Relaxed structures: UNi2P2

A uniaxial stress strained UNi2P2 along [110]. Positive strain is tensile. Indices refer to the conventional cell of the ordered crystal (I4/mmm). The atoms and the rest of the lattice relaxed, so that the only stress is the imposed one.

UNi2P2 (I4/mmm), +0.75% uniaxial strain along [110], spin-polarized, relaxed in PBEsol:
{"group": "Fmmm", "cell": {"a": 5.246, "b": 5.285, "c": 9.8}, "sites": [["Ni", "8f", 0.25, 0.25, 0.25], ["P", "8i", 0, 0, 0.3795], ["U", "4a", 0, 0, 0]]}

UNi2P2 (I4/mmm), +1.5% uniaxial strain along [110], spin-polarized, relaxed in PBEsol:
{"group": "Fmmm", "cell": {"a": 5.247, "b": 5.324, "c": 9.75}, "sites": [["Ni", "8f", 0.25, 0.25, 0.25], ["P", "8i", 0, 0, 0.3793], ["U", "4a", 0, 0, 0]]}

UNi2P2 (I4/mmm), +2.25% uniaxial strain along [110], spin-polarized, relaxed in PBEsol:
{"group": "Fmmm", "cell": {"a": 5.247, "b": 5.363, "c": 9.703}, "sites": [["Ni", "8f", 0.25, 0.25, 0.25], ["P", "8i", 0, 0, 0.379], ["U", "4a", 0, 0, 0]]}

UNi2P2 (I4/mmm), +2.25% uniaxial strain along [110], other dimensions held, spin-polarized, relaxed in PBEsol:
{"group": "Fmmm", "cell": {"a": 5.245, "b": 5.363, "c": 9.852}, "sites": [["Ni", "8f", 0.25, 0.25, 0.25], ["P", "8i", 0, 0, 0.3785], ["U", "4a", 0, 0, 0]]}
